Crystal record: CaCdB4H16 (Cmm2)

CaCdB4H16 was modelled from MgB2H8 (P42nm) by replacing 50% of the Mg by Cd in an ordered pattern, then replacing Mg by Ca.

Method
VASP relaxed the cell in PBEsol, with PBE PAW potentials (H, B, Ca_sv, Cd), a 520 eV cutoff, Gaussian smearing of 0.1 eV. That geometry also served for the hybrid HSE06 (Quantum ESPRESSO). A copy was also relaxed with the machine-learned potential PET-OMat-S.

Computing times, on virtual CPUs of a shared Intel Xeon server
Method | k-points | One run
PBEsol (VASP) | 6×6×6 | not given
HSE06 (Quantum ESPRESSO) | 3×3×3 | 6.5 min on 12 CPUs
PET-OMat-S | n/a | under 1 s on 1 CPU
One run is the wall time to compute the 22-atom cell from scratch, at fixed geometry with those k-points, plus any analysis of its bands, orbitals and charges, which differs between methods.

Properties
Method | Band gap (eV) | Formation energy (eV/atom) | Volume per atom (Å³) | Harmonic-mean electron mass (m_e)
PBEsol | 4.82 | −0.171 | 9.99 | 1.017
HSE06 | 6.20 | n/a | n/a | n/a
PET-OMat-S | n/a | −0.191 | 10.65 | n/a

In PBEsol the gap is direct; the valence edge is mainly H s and B p.

Stability
At 0 K, PET-OMat-S finds it unstable, with imaginary vibration at the zone centre (down to 87i cm⁻¹).

Structure
data_CaCdB4H16
_symmetry_space_group_name_H-M 'Cmm2'
_symmetry_Int_Tables_number 35
_cell_length_a 8.726
_cell_length_b 8.897
_cell_length_c 5.662
_cell_angle_alpha 90
_cell_angle_beta 90
_cell_angle_gamma 90
loop_
_atom_site_label
_atom_site_fract_x
_atom_site_fract_y
_atom_site_fract_z
H1 0.1194 0.1931 0.1873
H2 0.325 0.1202 0.6867
H3 0 0.3781 0.2002
H4 0.1378 0 0.6527
H5 0 0.2235 0.4827
H6 0.2662 0 0.9634
B1 0 0.2451 0.2701
B2 0.2646 0 0.7469
Cd1 0 0.5 0.5059
Ca1 0 0 0.997